Computed properties of AgAlTiO4 (I-4)

This crystal was built from AgAlGeO4 (I-4) by rearranging the Al and Ge atoms into a pattern of space group I-4, then replacing Ge by Ti.

Method
r2SCAN: meta-GGA DFT (VASP), gave the structure
HSE06: hybrid DFT (VASP), at the r2SCAN geometry
PBEsol: plane-wave DFT (VASP), relaxed for itself
MACE-MPA-0: machine-learned potential, relaxed for itself

Computing times, on virtual CPUs of a shared Intel Xeon server
Method | k-points | One run
r2SCAN (VASP) | 6×6×6 | 4.8 min on 6 CPUs
PBEsol (VASP) | 6×6×6 | 3.3 min on 6 CPUs
HSE06 (VASP) | 3×3×3 | 13 min on 16 CPUs
MACE-MPA-0 | n/a | under 1 s on 1 CPU
One run is the wall time to compute the 21-atom cell from scratch, at fixed geometry with those k-points, plus any analysis of its bands, orbitals and charges, which differs between methods.

Structure
Tetragonal, I-4 (No. 82), with a = 5.053 Å, c = 24.889 Å
O 8g (0.256, 0.363, 0.3714), 8g (0.256, 0.143, 0.2090), 8g (0.245, 0.348, 0.0412)
Al 4e (0, 0, 0.1727), 2d (1/2, 0, 1/4)
Ti 2b (0, 0, 1/2), 4f (0, 1/2, 0.0893)
Ag 2a (0, 0, 0), 4e (0, 0, 0.3134)

Ti has 4 O at 1.76 to 1.89 Å; Al has 4 O at 1.73 to 1.79 Å.

Stability
At 0 K, MACE-MPA-0 finds no imaginary vibration at the zone centre.

Properties
Band gap (eV): r2SCAN gives 1.48, HSE06 gives 2.67, PBEsol gives 1.12
Formation energy (eV/atom): r2SCAN gives −2.548, PBEsol gives −2.338, MACE-MPA-0 gives −2.471
Volume per atom (Å³): r2SCAN gives 15.13, PBEsol gives 14.91, MACE-MPA-0 gives 16.11
Bulk modulus (GPa): MACE-MPA-0 gives 40
Harmonic-mean electron mass (m_e): r2SCAN gives 0.994, PBEsol gives 0.936
Harmonic-mean hole mass (m_e): r2SCAN gives 3.97

In r2SCAN the gap is indirect; the valence edge is mainly Ag d and O p; the conduction edge is mainly Ti d and Ag s.